Trigonal CoIr3Ni2Si3 from first principles

This crystal was derived from CoPt3Ni2Si3 (P3m1; itself made from NiSi2 by substitution) by replacing Pt by Ir.

VASP relaxed the cell in PBE, with PBE PAW potentials (Si, Co, Ni, Ir), a 450 eV cutoff, Gaussian smearing of 0.1 eV. That geometry also served for r2SCAN (VASP).

Computing times, on virtual CPUs of a shared server
Method | k-points | Work | Runs | Total CPU time
r2SCAN (VASP) | 11×11×3 | 2 cells of 9 atoms, fixed geometry | 11 | 93 min
This crystal was computed as one of a series. A total includes any relaxation, mostly from another method's geometry, and further runs for band edges, spin states, other properties or references, whose cells and meshes can differ.

A machine-learned potential finds that this structure, once disturbed, distorts and gains at least 201 meV per atom. The density of states is a broadened average over interpolated bands, and can be 20% or more from the value at the Fermi level itself. Bulk CoIr3Ni2Si3 was computed with parallel spins. At its relaxed geometry under PBE, one antiparallel start ends within 15 meV per magnetic atom, so the true order is left open.

data_CoIr3Ni2Si3
_symmetry_space_group_name_H-M 'P3m1'
_symmetry_Int_Tables_number 156
_cell_length_a 3.54
_cell_length_b 3.54
_cell_length_c 12.026
_cell_angle_alpha 90
_cell_angle_beta 90
_cell_angle_gamma 120
loop_
_atom_site_label
_atom_site_fract_x
_atom_site_fract_y
_atom_site_fract_z
Si1 0 0 0.7782
Si2 0.3333 0.6667 0.5526
Si3 0 0 0.2253
Co1 0 0 0.001
Ni1 0.6667 0.3333 0.6679
Ni2 0.3333 0.6667 0.3249
Ir1 0.6667 0.3333 0.8807
Ir2 0.6667 0.3333 0.4543
Ir3 0.3333 0.6667 0.1152

Property | Method and value
Formation energy (eV/atom) | PBE gives −0.118
Spin moment per atom (μB) | PBE gives 0.31, r2SCAN gives 0.39
Volume per atom (Å³) | PBE gives 14.50
Density of states at E_F (states/eV per atom) | PBE gives 0.88, r2SCAN gives 0.62

It has no band gap in PBE, and the states at the Fermi level are mainly Ir d, Co d and Ni d. The machine-learned potential SevenNet-l3i5 has no result, as it relaxes the parent to another structure.